Relaxed structures: HfSn3S6Se2

One point defect at a time was put into HfSn3S6Se2: Sn vacancy (next to 6 S); Sn vacancy (next to 2 S and 4 Se). The perfect cell has 24 atoms. Its lattice was held, and the atoms relaxed.

HfSn3S6Se2 (Pm), relaxed in r2SCAN+rVV10 (our DFT code):
{"group": "Pm", "cell": {"a": 6.429, "b": 3.689, "c": 12.148, "beta": 90.46}, "sites": [["Hf", "1a", 0.6666, 0, 0.1256], ["S", "1a", 0.0016, 0, 0.0071], ["S", "1a", 0.333, 0, 0.2438], ["S", "1b", 0.1672, 0.5, 0.7442], ["S", "1b", 0.4987, 0.5, 0.5053], ["S", "1b", 0.5044, 0.5, 0.0075], ["S", "1b", 0.8282, 0.5, 0.243], ["Se", "1a", 0.6689, 0, 0.7574], ["Se", "1a", 0.9978, 0, 0.4916], ["Sn", "1a", 0.3328, 0, 0.6248], ["Sn", "1b", 0.1674, 0.5, 0.1252], ["Sn", "1b", 0.8335, 0.5, 0.6245]]}

HfSn3S6Se2 (Pm), relaxed in rev-vdW-DF2 (CP2K):
{"group": "Pm", "cell": {"a": 6.542, "b": 3.734, "c": 11.805, "beta": 90.45}, "sites": [["Hf", "1a", 0.6666, 0, 0.1246], ["S", "1a", 0.3433, 0, 0.2494], ["S", "1a", 0.994, 0, 0.0027], ["S", "1b", 0.1667, 0.5, 0.7507], ["S", "1b", 0.499, 0.5, 0.4986], ["S", "1b", 0.5096, 0.5, 0.0038], ["S", "1b", 0.8207, 0.5, 0.2465], ["Se", "1a", 0.6682, 0, 0.7641], ["Se", "1a", 0.9989, 0, 0.4838], ["Sn", "1a", 0.3322, 0, 0.6248], ["Sn", "1b", 0.1671, 0.5, 0.1266], ["Sn", "1b", 0.8336, 0.5, 0.6242]]}

A neutral Sn vacancy (next to 6 S) in HfSn3S6Se2 (Pm), 24-atom cell, relaxed in r2SCAN+D3(BJ) (our DFT code):
23
Lattice="0 -7.3744 0 -6.4269 -3.6872 0.0255 0.0475 3.6872 -12.1339" pbc="T T T"
S -5.953 -6.225 -11.432
S -5.953 -1.149 -11.432
Hf -2.117 -1.885 -10.796
Hf -2.117 1.885 -10.796
S -4.606 -5.747 -9.988
S -4.606 -1.627 -9.988
S -1.249 0 -9.28
S -2.15 -3.687 -9.059
Sn -5.274 -3.687 -8.368
Se 0.001 -1.884 -6.254
Se 0.001 1.884 -6.254
S -3.251 -7.374 -6.059
S -3.228 -3.687 -5.997
Sn -1.085 0 -4.663
Sn -4.291 -5.535 -4.563
Sn -1.088 -3.687 -4.552
Sn -4.291 -1.84 -4.563
S -5.351 -7.374 -3.113
S -5.396 -3.687 -3.147
Se -2.111 -5.553 -3.01
Se -2.111 -1.822 -3.01
S -2.313 -7.374 -0.321
S -2.652 -3.687 -0.185

A neutral Sn vacancy (next to 6 S) in HfSn3S6Se2 (Pm), 24-atom cell, relaxed in rVV10 (our DFT code):
23
Lattice="0 -7.4929 0 -6.5725 -3.7464 0.0325 0.0623 3.7464 -11.99" pbc="T T T"
S -6.102 -6.266 -11.381
S -6.102 -1.227 -11.381
Hf -2.165 -1.911 -10.671
Hf -2.165 1.911 -10.671
S -4.734 -5.878 -9.903
S -4.734 -1.615 -9.903
S -1.329 0 -9.126
S -2.171 -3.746 -8.931
Sn -5.401 -3.746 -8.258
Se -6.531 -5.687 -6.196
Se -6.531 -1.805 -6.196
S -3.315 -7.493 -6.014
S -3.294 -3.746 -5.94
Sn -1.077 0 -4.628
Sn -4.358 -5.625 -4.461
Sn -1.082 -3.746 -4.453
Sn -4.358 -1.867 -4.461
S -5.436 -7.493 -2.975
S -5.494 -3.746 -3.028
Se -2.097 -5.653 -2.901
Se -2.097 -1.84 -2.901
S -2.496 -7.493 -0.333
S -2.712 -3.746 -0.23

A neutral Sn vacancy (next to 6 S) in HfSn3S6Se2 (Pm), 24-atom cell, relaxed in r2SCAN+rVV10 (our DFT code):
23
Lattice="0 -7.3783 0 -6.4286 -3.6891 0.0262 0.0488 3.6891 -12.1479" pbc="T T T"
S -5.957 -6.225 -11.447
S -5.957 -1.153 -11.447
Hf -2.115 -1.884 -10.809
Hf -2.115 1.884 -10.809
S -4.607 -5.751 -10.002
S -4.607 -1.627 -10.002
S -1.249 0 -9.289
S -2.152 -3.689 -9.07
Sn -5.267 -3.689 -8.378
Se 0.002 -1.885 -6.261
Se 0.002 1.885 -6.261
S -3.251 -7.378 -6.067
S -3.226 -3.689 -6.002
Sn -1.084 0 -4.67
Sn -4.291 -5.538 -4.567
Sn -1.086 -3.689 -4.555
Sn -4.291 -1.841 -4.567
S -5.35 -7.378 -3.114
S -5.396 -3.689 -3.147
Se -2.11 -5.557 -3.012
Se -2.11 -1.822 -3.012
S -2.32 -7.378 -0.319
S -2.656 -3.689 -0.185

A neutral Sn vacancy (next to 6 S) in HfSn3S6Se2 (Pm), 24-atom cell, relaxed in rev-vdW-DF2 (CP2K):
23
Lattice="0 -7.468 0 -6.5421 -3.734 0.0247 0.0481 3.734 -11.8049" pbc="T T T"
S -6.091 -6.201 -11.268
S -6.091 -1.267 -11.268
Hf -2.16 -1.913 -10.51
Hf -2.16 1.913 -10.51
S -4.743 -5.923 -9.754
S -4.743 -1.545 -9.754
S -1.395 0 -8.95
S -2.09 -3.734 -8.802
Sn -5.402 -3.734 -8.187
Se -6.489 -5.674 -6.123
Se -6.489 -1.794 -6.123
S -3.303 -7.468 -5.948
S -3.273 -3.734 -5.871
Sn -1.062 0 -4.568
Sn -4.333 -5.607 -4.386
Sn -1.072 -3.734 -4.363
Sn -4.333 -1.861 -4.386
S -5.463 -3.734 -2.952
S -5.41 -7.468 -2.891
Se -2.074 -5.643 -2.832
Se -2.074 -1.825 -2.832
S -2.621 -7.468 -0.299
S -2.681 -3.734 -0.219

A neutral Sn vacancy (next to 2 S and 4 Se) in HfSn3S6Se2 (Pm), 24-atom cell, relaxed in r2SCAN+D3(BJ) (our DFT code):
23
Lattice="0 -7.3744 0 -6.4269 -3.6872 0.0255 0.0475 3.6872 -12.1339" pbc="T T T"
S -2.656 -3.687 -12.068
S -5.922 -5.532 -12.026
S -5.922 -1.843 -12.026
S -2.644 0 -12.045
Sn -4.837 -3.687 -10.603
Hf -1.623 -1.844 -10.606
Sn -4.836 0 -10.599
Hf -1.623 1.844 -10.606
S -3.756 -5.529 -9.173
S -0.599 -3.687 -9.167
S -3.756 -1.846 -9.173
S -0.582 0 -9.153
S -4.461 -7.374 -6.189
S -3.81 -3.687 -6.059
Se -0.99 -5.994 -5.609
Se -0.99 -1.381 -5.609
Sn -4.789 -5.53 -4.532
Sn -1.573 -3.687 -4.541
Sn -4.789 -1.844 -4.532
Se -2.164 -5.994 -3.476
Se -2.164 -1.381 -3.476
S -5.765 -7.374 -3.003
S -5.121 -3.687 -2.876

A neutral Sn vacancy (next to 2 S and 4 Se) in HfSn3S6Se2 (Pm), 24-atom cell, relaxed in rVV10 (our DFT code):
23
Lattice="0 -7.4929 0 -6.5725 -3.7464 0.0325 0.0623 3.7464 -11.99" pbc="T T T"
S -2.687 -3.746 -11.966
S -6.078 -5.621 -11.917
S -6.078 -1.872 -11.917
S -2.675 0 -11.93
Sn -4.942 -3.746 -10.484
Hf -1.659 -1.871 -10.475
Sn -4.949 0 -10.463
Hf -1.659 1.871 -10.475
S -3.822 -5.611 -9.022
S -0.641 -3.746 -9.021
S -3.822 -1.881 -9.022
S -0.619 0 -9.001
S -4.534 -7.493 -6.169
S -3.873 -3.746 -6.032
Se -1.007 -6.097 -5.595
Se -1.007 -1.396 -5.595
Sn -4.878 -5.617 -4.475
Sn -1.583 -3.746 -4.477
Sn -4.878 -1.876 -4.475
Se -2.188 -6.098 -3.377
Se -2.188 -1.395 -3.377
S -5.876 -7.493 -2.912
S -5.235 -3.746 -2.781

A neutral Sn vacancy (next to 2 S and 4 Se) in HfSn3S6Se2 (Pm), 24-atom cell, relaxed in r2SCAN+rVV10 (our DFT code):
23
Lattice="0 -7.3783 0 -6.4286 -3.6891 0.0262 0.0488 3.6891 -12.1479" pbc="T T T"
S -2.654 -3.689 -12.081
S -2.64 0 -12.06
S -5.92 -5.535 -12.039
S -5.92 -1.843 -12.039
Sn -4.833 -3.689 -10.618
Hf -1.62 -1.843 -10.619
Sn -4.837 0 -10.608
Hf -1.62 1.843 -10.619
S -3.753 -5.531 -9.183
S -0.597 -3.689 -9.179
S -3.753 -1.847 -9.183
S -0.58 0 -9.164
S -4.461 -7.378 -6.195
S -3.814 -3.689 -6.065
Se -0.991 -5.997 -5.616
Se -0.991 -1.381 -5.616
Sn -4.791 -5.533 -4.536
Sn -1.575 -3.689 -4.546
Sn -4.791 -1.845 -4.536
Se -2.167 -5.997 -3.48
Se -2.167 -1.381 -3.48
S -5.767 -7.378 -3.005
S -5.127 -3.689 -2.878

A neutral Sn vacancy (next to 2 S and 4 Se) in HfSn3S6Se2 (Pm), 24-atom cell, relaxed in rev-vdW-DF2 (CP2K):
23
Lattice="0 -7.468 0 -6.5421 -3.734 0.0247 0.0481 3.734 -11.8049" pbc="T T T"
S -6.066 -5.603 -11.753
S -6.066 -1.865 -11.753
S -2.626 0 -11.767
Sn -4.922 -3.734 -10.315
Hf -1.652 -1.867 -10.32
Sn -4.922 0 -10.311
Hf -1.652 1.867 -10.32
S -3.778 -5.6 -8.869
S -0.668 -3.734 -8.874
S -3.778 -1.868 -8.869
S -0.637 0 -8.851
S -4.522 -7.468 -6.097
S -3.863 -3.734 -5.966
Se -1.026 -6.084 -5.533
Se -1.026 -1.384 -5.533
Sn -4.876 -5.599 -4.41
Sn -1.6 -3.734 -4.415
Sn -4.876 -1.869 -4.41
Se -2.193 -6.084 -3.307
Se -2.193 -1.384 -3.307
S -5.885 -7.468 -2.849
S -5.242 -3.734 -2.723
S -2.704 -7.468 0.009
